Monoclinic ScZrCoSi2 from first principles

The starting structure is a calculated one from the Open Quantum Materials Database.

Method
We optimised the atoms and lattice with plane-wave r2SCAN in VASP, keeping the symmetry. We then ran the hybrid HSE06 (VASP) on the result. For comparison we relaxed it with PBEsol (VASP) and the machine-learned potential PET-OMat-S.

Computing times, on virtual CPUs of a shared Intel Xeon server
Method | k-points | One run
r2SCAN (VASP) | 9×9×4 | 4.6 min on 16 CPUs
PBEsol (VASP) | 9×9×4 | 2.4 min on 4 CPUs
TPSS (VASP) | 9×9×4 | 16 min on 6 CPUs
HSE06 (VASP) | 8×8×4 | 1.7 h on 16 CPUs
PET-OMat-S | n/a | under 1 s on 1 CPU
One run is the wall time to compute the 10-atom cell from scratch, at fixed geometry with those k-points, plus any analysis of its bands, orbitals and charges, which differs between methods. HSE06 (VASP) takes its exact exchange from every second k-point along each axis.

The properties listed below are for a state with no moment on Co. HSE06 tends to make a metal's bands too wide and its moments too large, so a GGA is often nearer to measurement. The density of states is a broadened average over interpolated bands, and can be 20% or more from the value at the Fermi level itself.

Structure
The crystal is monoclinic, C2/m (No. 12), with a = 9.858 Å, b = 3.901 Å, c = 9.394 Å, β = 118.7°. Its sites are Si 4i (0.646, 0, 0.070), 4i (0.511, 0, 0.374); Sc 4i (0.001, 0, 0.172); Co 4i (0.275, 0, 0.123); Zr 4i (0.185, 0, 0.600).

Properties
Method | Formation energy (eV/atom) | Volume per atom (Å³) | Bulk modulus (GPa) | Density of states at E_F (states/eV per atom)
r2SCAN | −0.876 | 15.85 | n/a | 0.50
HSE06 | n/a | n/a | n/a | 0.27
PBEsol | −0.953 | 15.55 | n/a | 0.56
PET-OMat-S | −0.871 | 16.01 | 138 | n/a

It has no band gap in r2SCAN, and the states at the Fermi level are mainly Co d and Zr d. It has none in HSE06 either.

Stability
At 0 K, PET-OMat-S finds no imaginary vibration in a supercell of 40 atoms.